Relaxed structures: Ba2SrTi3O9

In Ba2SrTi3O9, every Ti atom was replaced by Zr, Nb or Hf. Each began in the structure of Ba2SrTi3O9, and the atoms and the lattice relaxed within its symmetry.

Ba2SrNb3O9 (P-3m1), held on the lattice of Ba2SrTi3O9, relaxed in PBE (VASP):
{"group": "P-3m1", "cell": {"a": 5.664, "c": 6.929}, "sites": [["Ba", "2d", "1/3", "2/3", "2/3"], ["Nb", "1b", 0, 0, 0.5], ["Nb", "2d", "1/3", "2/3", 0.1653], ["O", "3e", 0, 0.5, 0], ["O", "6i", 0.165, 0.3301, 0.3294], ["Sr", "1a", 0, 0, 0]]}
